Relaxed structures: Zr3IrCoNiAl3

One point defect at a time was put into Zr3IrCoNiAl3: Ir-on-Al antisite; Ir-on-Zr antisite. The perfect cell has 27 atoms. Its lattice was held, and the atoms relaxed.

Zr3IrCoNiAl3 (P3), relaxed in r2SCAN:
{"group": "P3", "cell": {"a": 6.992, "c": 3.448}, "sites": [["Al", "3d", 0.0866, 0.6664, 0.5001], ["Co", "1a", 0, 0, 0.4996], ["Ir", "1c", "2/3", "1/3", 0.4998], ["Ni", "1b", "1/3", "2/3", 0.0002], ["Zr", "3d", 0.3225, 0.0716, 0.0001]]}

Zr3IrCoNiAl3 (P3), relaxed in PBEsol:
{"group": "P3", "cell": {"a": 6.954, "c": 3.426}, "sites": [["Al", "3d", 0.0849, 0.4182, 0.4999], ["Co", "1a", 0, 0, 0.5003], ["Ir", "1c", "2/3", "1/3", 0.5002], ["Ni", "1b", "1/3", "2/3", 0.9999], ["Zr", "3d", 0.3221, 0.2517, 0.9999]]}

A neutral Ir-on-Al antisite in Zr3IrCoNiAl3 (P3), 27-atom cell, relaxed in r2SCAN:
27
Lattice="6.9918 0 3.4484 -3.4959 6.0551 3.4484 -3.4959 -6.0551 3.4484" pbc="T T T"
Al 2.585 -0.437 1.712
Co -0.011 0.034 1.721
Zr -2.11 -4.523 3.384
Zr 0.557 -1.925 3.414
Zr 5.003 0.508 3.417
Zr -2.773 4.156 3.43
Zr -2.087 0.355 3.496
Zr 1.379 1.518 3.511
Ni 0.055 3.942 3.66
Al 5.193 -2 5.042
Al 2.633 -3.485 5.053
Al 2.659 -0.562 5.12
Ir -3.508 2.123 5.125
Ir -0.017 -3.993 5.173
Al -4.327 -3.468 5.244
Al -1.829 -2.014 5.249
Ir -4.343 -0.632 5.239
Co 0.01 -0.025 5.217
Ir 3.516 1.992 5.22
Al -0.916 2.448 5.221
Al 1.833 4.052 5.225
Ni -0.025 4.071 6.749
Ni 3.545 -2.104 6.819
Zr -2.092 0.388 6.891
Zr 1.402 1.441 6.894
Zr 0.741 -1.928 6.956
Co -0.082 0.066 8.584

A neutral Ir-on-Al antisite in Zr3IrCoNiAl3 (P3), 27-atom cell, relaxed in PBEsol:
27
Lattice="6.954 0 3.4264 -3.477 6.0224 3.4264 -3.477 -6.0224 3.4264" pbc="T T T"
Al 2.57 -0.434 1.708
Co -0.007 0.035 1.706
Zr -2.1 -4.5 3.365
Zr 0.56 -1.911 3.395
Zr 4.974 0.499 3.399
Zr -2.746 4.138 3.402
Zr -2.074 0.352 3.472
Zr 1.367 1.516 3.486
Ni 0.055 3.921 3.623
Al 2.606 -3.484 5.027
Al 5.188 -1.985 5.014
Ir -0.019 -3.976 5.139
Al 2.634 -0.544 5.094
Ir -3.489 2.103 5.091
Al -4.311 -3.458 5.201
Al -1.805 -2 5.207
Ir -4.326 -0.612 5.191
Co 0.008 -0.024 5.182
Ir 3.496 1.984 5.188
Al -0.913 2.433 5.191
Al 1.826 4.032 5.196
Ni -0.025 4.047 6.727
Ni 3.53 -2.096 6.769
Zr -2.089 0.378 6.843
Zr 0.736 -1.914 6.913
Zr 1.386 1.438 6.853
Co -0.075 0.062 8.534

A neutral Ir-on-Zr antisite in Zr3IrCoNiAl3 (P3), 27-atom cell, relaxed in r2SCAN:
27
Lattice="6.9918 0 3.4484 -3.4959 6.0551 3.4484 -3.4959 -6.0551 3.4484" pbc="T T T"
Co -0.015 0.102 1.892
Al 2.615 -0.605 1.974
Al -1.43 -1.993 2.082
Zr -2.226 -4.689 3.411
Ir 0.868 -1.835 3.401
Zr -2.114 0.618 3.427
Zr 1.239 1.663 3.447
Zr -2.83 4.03 3.423
Zr 5.096 0.368 3.478
Ni -0.102 4.008 3.469
Ni 3.833 -2.035 3.764
Al -1.703 -2.023 4.865
Al 2.471 -3.546 5.017
Al -4.378 -3.433 5.023
Al 2.485 -0.473 4.999
Ir 3.481 2.051 4.981
Ir -0.084 -4.128 5.127
Al -4.361 -0.605 5.077
Co -0.105 0.102 5.167
Al 1.698 3.999 5.202
Ir -3.472 1.944 5.428
Al -0.892 2.648 5.476
Ni 3.449 -1.991 6.64
Zr 0.576 -1.938 6.731
Zr -2.1 0.236 6.927
Zr 1.508 1.55 6.943
Co -0.009 -0.076 8.494

A neutral Ir-on-Zr antisite in Zr3IrCoNiAl3 (P3), 27-atom cell, relaxed in PBEsol:
27
Lattice="6.954 0 3.4264 -3.477 6.0224 3.4264 -3.477 -6.0224 3.4264" pbc="T T T"
Al 2.589 -0.591 1.938
Co -0.022 0.101 1.865
Al -1.439 -1.977 2.05
Zr -2.228 -4.652 3.395
Ir 0.861 -1.826 3.395
Zr 5.062 0.36 3.449
Zr -2.108 0.61 3.413
Zr 1.232 1.648 3.414
Zr -2.812 4.001 3.423
Ni -0.088 3.981 3.445
Ni 3.793 -2.026 3.714
Al -1.68 -2.011 4.842
Ir 3.459 2.033 4.941
Al 2.466 -3.537 4.994
Al -4.37 -3.428 4.999
Al 2.478 -0.458 4.974
Ir -0.074 -4.099 5.087
Al -4.348 -0.585 5.064
Co -0.097 0.093 5.119
Al 1.713 3.975 5.163
Ir -3.456 1.939 5.409
Al -0.889 2.614 5.426
Ni 3.425 -1.974 6.619
Zr 0.584 -1.92 6.691
Zr -2.07 0.233 6.878
Zr 1.503 1.548 6.901
Co -0.008 -0.074 8.456
